Relaxed structures: Sr2GeO4

In Sr2GeO4 at 4 GPa, every Ge atom was replaced by Si, Sn or Pb. Each began in the structure of Sr2GeO4, and the atoms and the lattice relaxed at 4 GPa within its symmetry.

Sr2SiO4 (P21/m), at 4 GPa, relaxed in r2SCAN:
{"group": "P2_1/m", "cell": {"a": 5.408, "b": 5.559, "c": 6.928, "beta": 109.96}, "sites": [["O", "2e", 0.3755, 0.75, 0.037], ["O", "2e", 0.4318, 0.75, 0.6613], ["O", "4f", 0.0318, 0.5181, 0.729], ["Si", "2e", 0.2264, 0.75, 0.7868], ["Sr", "2e", 0.1862, 0.25, 0.025], ["Sr", "2e", 0.3123, 0.25, 0.5776]]}

Sr2SiO4 (P21/m), at 4 GPa, relaxed in PBEsol:
{"group": "P2_1/m", "cell": {"a": 5.397, "b": 5.524, "c": 6.875, "beta": 109.9}, "sites": [["O", "2e", 0.3798, 0.75, 0.0408], ["O", "2e", 0.4329, 0.75, 0.659], ["O", "4f", 0.0312, 0.5163, 0.7297], ["Si", "2e", 0.2283, 0.75, 0.7879], ["Sr", "2e", 0.1874, 0.25, 0.0267], ["Sr", "2e", 0.3093, 0.25, 0.5767]]}

Sr2SnO4 (P21/m), at 4 GPa, relaxed in r2SCAN:
{"group": "P2_1/m", "cell": {"a": 6.04, "b": 5.921, "c": 6.888, "beta": 109.62}, "sites": [["O", "2e", 0.473, 0.75, 0.0917], ["O", "2e", 0.4741, 0.75, 0.6396], ["O", "4f", 0.0345, 0.5102, 0.7474], ["Sn", "2e", 0.272, 0.75, 0.8047], ["Sr", "2e", 0.1757, 0.25, 0.0366], ["Sr", "2e", 0.2687, 0.25, 0.5578]]}

Sr2SnO4 (P21/m), at 4 GPa, relaxed in PBEsol:
{"group": "P2_1/m", "cell": {"a": 6.018, "b": 5.876, "c": 6.843, "beta": 109.47}, "sites": [["O", "2e", 0.4767, 0.75, 0.6387], ["O", "2e", 0.4783, 0.75, 0.0948], ["O", "4f", 0.0333, 0.5091, 0.7476], ["Sn", "2e", 0.2743, 0.75, 0.8062], ["Sr", "2e", 0.1758, 0.25, 0.0375], ["Sr", "2e", 0.2652, 0.25, 0.5567]]}

Sr2PbO4 (P21/m), at 4 GPa, relaxed in r2SCAN:
{"group": "P2_1/m", "cell": {"a": 6.194, "b": 5.973, "c": 6.905, "beta": 109.14}, "sites": [["O", "2e", 0.4904, 0.75, 0.6364], ["O", "2e", 0.4997, 0.75, 0.1033], ["O", "4f", 0.0274, 0.5077, 0.7487], ["Pb", "2e", 0.2819, 0.75, 0.8081], ["Sr", "2e", 0.1722, 0.25, 0.0389], ["Sr", "2e", 0.2529, 0.25, 0.5524]]}

Sr2PbO4 (P21/m), at 4 GPa, relaxed in PBEsol:
{"group": "P2_1/m", "cell": {"a": 6.173, "b": 5.939, "c": 6.852, "beta": 108.88}, "sites": [["O", "2e", 0.4947, 0.25, 0.8936], ["O", "2e", 0.495, 0.75, 0.6366], ["O", "4f", 0.0277, 0.5074, 0.7489], ["Pb", "2e", 0.2853, 0.75, 0.81], ["Sr", "2e", 0.171, 0.25, 0.0391], ["Sr", "2e", 0.2484, 0.25, 0.5512]]}
